Relaxed structures: MnNiO3

One point defect at a time was put into MnNiO3: O vacancy; Mn vacancy; Ni vacancy. The perfect cell has 40 atoms. Its lattice was held, and the atoms relaxed.

MnNiO3 (R-3), spin-polarized, relaxed in PBEsol (VASP):
{"group": "R-3", "cell": {"a": 4.839, "c": 13.348}, "sites": [["Mn", "6c", 0, 0, 0.1533], ["Ni", "6c", 0, 0, 0.3534], ["O", "18f", 0.0131, 0.6997, 0.7538]]}

A neutral O vacancy in MnNiO3 (R-3), 40-atom cell, spin-polarized, relaxed in PBEsol (VASP):
39
Lattice="-4.839 2.7938 -4.4493 4.839 2.7938 -4.4493 0 -5.5876 -4.4493" pbc="T T T"
Mn -0.009 -0.011 -11.312
O 0.7 -1.322 -10.069
O -1.495 0.049 -10.054
O 0.787 1.246 -10.057
Ni -2.422 -1.404 -9.151
Ni 2.424 -1.4 -9.16
Ni 0.005 2.784 -9.167
Ni 0.004 -0.006 -8.642
O -3.234 -2.701 -7.771
O 1.513 2.737 -7.77
O 1.625 -2.652 -7.727
O 3.903 -1.451 -7.729
O -0.934 -1.434 -7.711
O -3.093 -0.071 -7.672
O 1.727 -0.087 -7.737
O -0.782 1.517 -7.719
O -0.701 4.096 -7.742
Mn -2.431 1.448 -6.869
Mn 2.421 1.392 -6.856
Mn 0.001 -2.789 -6.839
Mn -2.431 -1.428 -6.502
Mn 2.411 -1.394 -6.487
Mn 0.018 2.791 -6.507
O 0.697 -4.104 -5.605
O -1.478 -2.738 -5.591
O 0.759 -1.495 -5.602
O 3.118 0.085 -5.611
O -3.866 1.437 -5.605
O 0.922 1.442 -5.618
O -1.619 2.63 -5.602
O 3.212 2.653 -5.614
Ni -0.054 0.047 -4.706
Ni 0.011 -2.787 -4.171
Ni -2.379 1.388 -4.226
Ni 2.413 1.401 -4.184
O -0.796 -1.234 -3.315
O 1.484 -0.033 -3.296
O -0.706 1.31 -3.305
Mn 0 0.004 -2.044

A neutral Mn vacancy in MnNiO3 (R-3), 40-atom cell, spin-polarized, relaxed in PBEsol (VASP):
{"group": "R3", "cell": {"a": 9.678, "c": 13.348}, "sites": [["Mn", "3a", 0, 0, 0.1509], ["Mn", "9b", 0.1677, 0.8305, 0.1806], ["Mn", "9b", 0.1718, 0.3482, 0.4854], ["Ni", "3a", 0, 0, 0.3547], ["Ni", "3a", 0, 0, 0.6641], ["Ni", "9b", 0.001, 0.4979, 0.3471], ["Ni", "9b", 0.1623, 0.828, 0.9791], ["O", "9b", 0.0008, 0.164, 0.7493], ["O", "9b", 0.0018, 0.3451, 0.2452], ["O", "9b", 0.0084, 0.8511, 0.2453], ["O", "9b", 0.0091, 0.8314, 0.5803], ["O", "9b", 0.0112, 0.6718, 0.0885], ["O", "9b", 0.0175, 0.1778, 0.0851], ["O", "9b", 0.1587, 0.4816, 0.0872], ["O", "9b", 0.166, 0.6938, 0.5879]]}

A neutral Ni vacancy in MnNiO3 (R-3), 40-atom cell, spin-polarized, relaxed in PBEsol (VASP):
{"group": "R3", "cell": {"a": 9.678, "c": 13.348}, "sites": [["Mn", "3a", 0, 0, 0.1509], ["Mn", "3a", 0, 0, 0.8379], ["Mn", "9b", 0.0009, 0.501, 0.1542], ["Mn", "9b", 0.1648, 0.83, 0.1818], ["Ni", "3a", 0, 0, 0.3536], ["Ni", "9b", 0.0019, 0.5, 0.6462], ["Ni", "9b", 0.0123, 0.5051, 0.3541], ["O", "9b", 0.0053, 0.8497, 0.2454], ["O", "9b", 0.008, 0.3228, 0.5811], ["O", "9b", 0.0106, 0.821, 0.5782], ["O", "9b", 0.0147, 0.177, 0.0863], ["O", "9b", 0.0156, 0.6754, 0.086], ["O", "9b", 0.1612, 0.4836, 0.0876], ["O", "9b", 0.1621, 0.0067, 0.758], ["O", "9b", 0.1744, 0.1584, 0.9114]]}
